Relaxed structures: NiCoO2

In NiCoO2, one Co atom in 7 was replaced by Fe, Cu or Bi. All runs used one cell of 28 atoms, in which the atoms and the lattice relaxed.

NiCoO2 (R-3m), relaxed in PBEsol (VASP):
{"group": "R-3m", "cell": {"a": 2.78, "c": 16.688}, "sites": [["Co", "3b", 0, 0, 0.5], ["Ni", "3a", 0, 0, 0], ["O", "6c", 0, 0, 0.1078]]}

Fe substituting for Co in NiCoO2 (R-3m), 1 in 7, spin-polarized, relaxed in PBEsol (VASP):
{"group": "R-3", "cell": {"a": 7.352, "c": 16.74}, "sites": [["Co", "18f", 0.0478, 0.8095, 0.1666], ["Fe", "3b", 0, 0, 0.5], ["Ni", "3a", 0, 0, 0], ["Ni", "18f", 0.0482, 0.8081, 0.6671], ["O", "6c", 0, 0, 0.1078], ["O", "18f", 0.0475, 0.8094, 0.5596], ["O", "18f", 0.0478, 0.8095, 0.7746]]}

Cu substituting for Co in NiCoO2 (R-3m), 1 in 7, spin-polarized, relaxed in PBEsol (VASP):
{"group": "R-3", "cell": {"a": 7.408, "c": 16.709}, "sites": [["Co", "18f", 0.0465, 0.2368, 0.6672], ["Cu", "3a", 0, 0, 0], ["Ni", "3b", 0, 0, 0.5], ["Ni", "18f", 0.0522, 0.2542, 0.1669], ["O", "6c", 0, 0, 0.3915], ["O", "18f", 0.0476, 0.2397, 0.2745], ["O", "18f", 0.0507, 0.25, 0.0604]]}

Bi substituting for Co in NiCoO2 (R-3m), 1 in 7, spin-polarized, relaxed in PBEsol (VASP):
{"group": "R-3", "cell": {"a": 7.663, "c": 16.8}, "sites": [["Bi", "3a", 0, 0, 0], ["Co", "18f", 0.0399, 0.2283, 0.668], ["Ni", "3b", 0, 0, 0.5], ["Ni", "18f", 0.0546, 0.4501, 0.8359], ["O", "6c", 0, 0, 0.3899], ["O", "18f", 0.0477, 0.2425, 0.275], ["O", "18f", 0.0537, 0.4451, 0.7293]]}
